In5NAs3Sb (R3m)

The starting structure is that of InAs (F-43m), with 1/5 of the As replaced by Sb and 1/5 of the As replaced by N in one ordered arrangement.

How was it computed?
Structure relaxed by r2SCAN in a DFT program. Relaxed separately: the hybrid HSE06.

Computing times, on virtual CPUs of a shared AMD EPYC server
Method | k-points | One run
r2SCAN | 9×9×9 | 3.7 min on 2 CPUs
r2SCAN+SOC | 9×9×9 | 9.4 min on 6 CPUs
HSE06 | 9×9×9 | 2.9 min on 16 CPUs
One run is the wall time to compute the 10-atom cell from scratch, at fixed geometry with those k-points, plus any analysis of its bands, orbitals and charges, which differs between methods.

HSE06 tends to make a metal's bands too wide and its moments too large, so a GGA is often nearer to measurement. The k-mesh alone can make changes of about 3% in the density of states, so its trend here is hardly resolved.

Where are the atoms?
The crystal is trigonal (R3m). Its primitive cell in POSCAR format:
In5NAs3Sb
1.0
2.1109 3.6562 0
-2.1109 3.6562 0
0 -2.4375 17.4747
N As In Sb
1 3 5 1
Direct
0.0012 0.0012 0.0035
0.608 0.608 0.8241
0.7957 0.7957 0.3872
0.3942 0.3942 0.1825
0.6589 0.6589 0.9768
0.2572 0.2572 0.7715
0.8454 0.8454 0.5362
0.444 0.444 0.3321
0.0424 0.0424 0.1271
0.203 0.203 0.6089

What is known of its stability?
At 0 K, r2SCAN finds no imaginary vibration at the zone centre, though the machine-learned potential SevenNet-0 finds it unstable, with imaginary vibration in a supercell of 40 atoms (down to 148i cm⁻¹).

What does the calculation predict?
Property | Method and value
Formation energy (eV/atom) | r2SCAN gives −0.118, HSE06 gives −0.050
Volume per atom (Å³) | r2SCAN gives 26.97, HSE06 gives 26.90

It has no band gap in r2SCAN. It has none in HSE06 either.